Relaxed structures: NbV3O8

Shear strain was applied to NbV3O8 between [100] and [010]. The strain is the decrease of the right angle between them, in hundredths of a radian. Indices refer to the conventional cell of the ordered crystal (Pmmm). On the tetragonal axes of the simpler crystal in which V and Nb aren't told apart, [010] is of the type <110> and [100] is of the type <001>. Only the atoms relaxed in the strained cells.

NbV3O8 (Pmmm), +1.5% shear strain between [100] and [010], spin-polarized, relaxed in PBEsol (Quantum ESPRESSO):
{"group": "P2/m", "cell": {"a": 2.883, "b": 6.544, "c": 6.506, "beta": 90.86}, "sites": [["Nb", "1g", 0.5, 0, 0.5], ["O", "2i", 0, 0.3002, 0], ["O", "2k", 0, 0.2071, 0.5], ["O", "2m", 0.4961, 0, 0.8031], ["O", "2n", 0.4973, 0.5, 0.3019], ["V", "1a", 0, 0, 0], ["V", "1e", 0.5, 0.5, 0], ["V", "1f", 0, 0.5, 0.5]]}

NbV3O8 (Pmmm), +3% shear strain between [100] and [010], spin-polarized, relaxed in PBEsol (Quantum ESPRESSO):
{"group": "P2/m", "cell": {"a": 2.884, "b": 6.544, "c": 6.506, "beta": 91.72}, "sites": [["Nb", "1g", 0.5, 0, 0.5], ["O", "2i", 0, 0.3002, 0], ["O", "2k", 0, 0.207, 0.5], ["O", "2m", 0.4922, 0, 0.8031], ["O", "2n", 0.4953, 0.5, 0.302], ["V", "1a", 0, 0, 0], ["V", "1e", 0.5, 0.5, 0], ["V", "1f", 0, 0.5, 0.5]]}

NbV3O8 (Pmmm), +4.5% shear strain between [100] and [010], spin-polarized, relaxed in PBEsol (Quantum ESPRESSO):
{"group": "P2/m", "cell": {"a": 2.884, "b": 6.544, "c": 6.507, "beta": 92.58}, "sites": [["Nb", "1g", 0.5, 0, 0.5], ["O", "2i", 0, 0.3002, 0], ["O", "2k", 0, 0.2071, 0.5], ["O", "2m", 0.4883, 0, 0.803], ["O", "2n", 0.493, 0.5, 0.3019], ["V", "1a", 0, 0, 0], ["V", "1e", 0.5, 0.5, 0], ["V", "1f", 0, 0.5, 0.5]]}
